Computed properties of TaNbZn4Tl2 (P4/mmm)

TaNbZn4Tl2 was derived from NbZn2Al (P4/mmm) by replacing Al by Tl, then making a 1 + 1 superlattice of Nb and Ta (001) planes.

We optimised the atoms and lattice with plane-wave r2SCAN in VASP, keeping the symmetry. For comparison we relaxed it with PBEsol (VASP) and the machine-learned potential SevenNet-l3i5.

Computing times, on virtual CPUs of a shared Intel Xeon server
Method | k-points | One run
r2SCAN (VASP) | 9×9×5 | not given
PBEsol (VASP) | 9×9×5 | not given
MGGAC (VASP) | 9×9×5 | not given
revTPSS (VASP) | 9×9×5 | not given
HSE06 (VASP) | 8×8×6 | not given
SevenNet-l3i5 | n/a | under 1 s on 1 CPU
PBEsol+DMFT (w2dynamics) | 8×8×4 | 6.5 min on 8 CPUs
One run is the wall time to compute the 8-atom cell from scratch, at fixed geometry with those k-points, plus any analysis of its bands, orbitals and charges, which differs between methods. HSE06 (VASP) takes its exact exchange from every second k-point along each axis. DMFT's k-points and times are for primitive cells, which can have fewer atoms, and one run covers its bands and all the iterations of its loop.

Optical values are for the mean permittivity over polarisations, from direct transitions, broadened by 0.1 eV or more, and lack excitons, local fields and phonons. They have a k-mesh of their own (14×14×8), which can leave them a few per cent off. Free electrons have Gaussian fillings of 0.2 eV here, and an assumed damping of 0.1 eV. In tests on known metals, the reflectance of orange or red light was typically 5 points off, but up to 30 in coloured ones such as copper and gold. In tests on known crystals, the index and extinction at 193 nm were typically 0.1 off, and at times 0.6. The k-mesh alone can make changes of about 3% in the density of states, so its trend here is hardly resolved. A review of the runs doubts the reflectance at 589 nm from r2SCAN (VASP), as the k-mesh, or the interpolation on it, may be too coarse.

Property | r2SCAN | PBEsol | SevenNet-l3i5
Formation energy (eV/atom) | 0.154 | 0.141 | 0.172
Volume per atom (Å³) | 17.09 | 16.76 | 17.59
Reflectance at 589 nm (%) | 48.5 | 52.4 | n/a
Refractive index at 589 nm | 4.22 | 4.20 | n/a
Extinction coefficient at 193 nm | 3.21 | 3.13 | n/a
Bulk modulus (GPa) | n/a | n/a | 93

It has no band gap in r2SCAN, and the states at the Fermi level are mainly Nb d and Ta d. It has none in HSE06 either. Dynamical mean-field theory (PBEsol+DMFT in w2dynamics; U = 3 eV and J = 0.48 eV on Nb d) describes the paramagnet at 600 K. Such results depend on U and J. The paramagnet is a Fermi liquid. It has a mass enhancement of 1.1 and no large unscreened d moment.

At 0 K, PBEsol finds no imaginary vibration at the zone centre. In r2SCAN it is unstable against its elements.

data_TaNbZn4Tl2
_symmetry_space_group_name_H-M 'P4/mmm'
_symmetry_Int_Tables_number 123
_cell_length_a 4.122
_cell_length_b 4.122
_cell_length_c 8.046
_cell_angle_alpha 90
_cell_angle_beta 90
_cell_angle_gamma 90
loop_
_atom_site_label
_atom_site_fract_x
_atom_site_fract_y
_atom_site_fract_z
Tl1 0.5 0.5 0
Tl2 0.5 0.5 0.5
Zn1 0 0.5 0.2491
Ta1 0 0 0
Nb1 0 0 0.5